Orthorhombic CuC2N3 from first principles

CuC2N3 was modelled from AgC2N3 (Pnma) by replacing Ag by Cu.

r2SCAN: meta-GGA DFT (VASP), gave the structure
HSE06: hybrid DFT (Quantum ESPRESSO), at the r2SCAN geometry
PBEsol: plane-wave DFT (Quantum ESPRESSO), relaxed for itself

Computing times, on virtual CPUs of a shared AMD EPYC server
Method | k-points | One run
r2SCAN (VASP) | 2×6×3 | not given
r2SCAN (GPAW) | 2×6×3 | not given
PBEsol (Quantum ESPRESSO) | 2×6×3 | 2.6 min on 8 CPUs
LC-ωPBE (VASP) | 1×3×2 | not given
HSE06 (Quantum ESPRESSO) | 1×3×2 | 10 min on 16 CPUs
One run is the wall time to compute the 24-atom cell from scratch, at fixed geometry with those k-points, plus any analysis of its bands, orbitals and charges, which differs between methods.

The HSE06 k-mesh misses a band edge, which was reached by a step of 0.40 eV along the r2SCAN bands. The formation energy's elemental references include diamond-cubic C.

{"space_group": "Pnma (No. 62)", "abc_angstrom": [15.328, 3.482, 6.12], "angles": [90, 90, 90], "sites": [["C", "4c", 0.2691, 0.25, 0.0248], ["C", "4c", 0.4136, 0.25, 0.1327], ["N", "4c", 0.1926, 0.25, 0.026], ["N", "4c", 0.1483, 0.75, 0.4927], ["N", "4c", 0.4762, 0.25, 0.2427], ["Cu", "4c", 0.0804, 0.25, 0.1201]]}

At 0 K, the machine-learned potential PET-OMat-S finds almost no stiffness against one strain. In r2SCAN it is unstable against its elements.

Method | Band gap (eV) | Formation energy (eV/atom) | Volume per atom (Å³)
r2SCAN | 2.92 | 0.281 | 13.61
HSE06 | 4.14 | n/a | n/a
PBEsol | 2.51 | 0.331 | 13.83

In r2SCAN the gap is nearly direct; the valence edge is mainly Cu d. In GPAW, r2SCAN gives a formation energy of 0.324 eV/atom. The machine-learned potential PET-OMat-S disagrees on the volume per atom, giving 18.71 Å³. LC-ωPBE typically makes a semiconductor's gap 4.5 eV too wide. The hybrid LC-ωPBE in the program VASP disagrees on the band gap, giving 9.30 eV.

A sample of this composition has been made, with a cell that fits Cmcm (Reckeweg et al., 2017).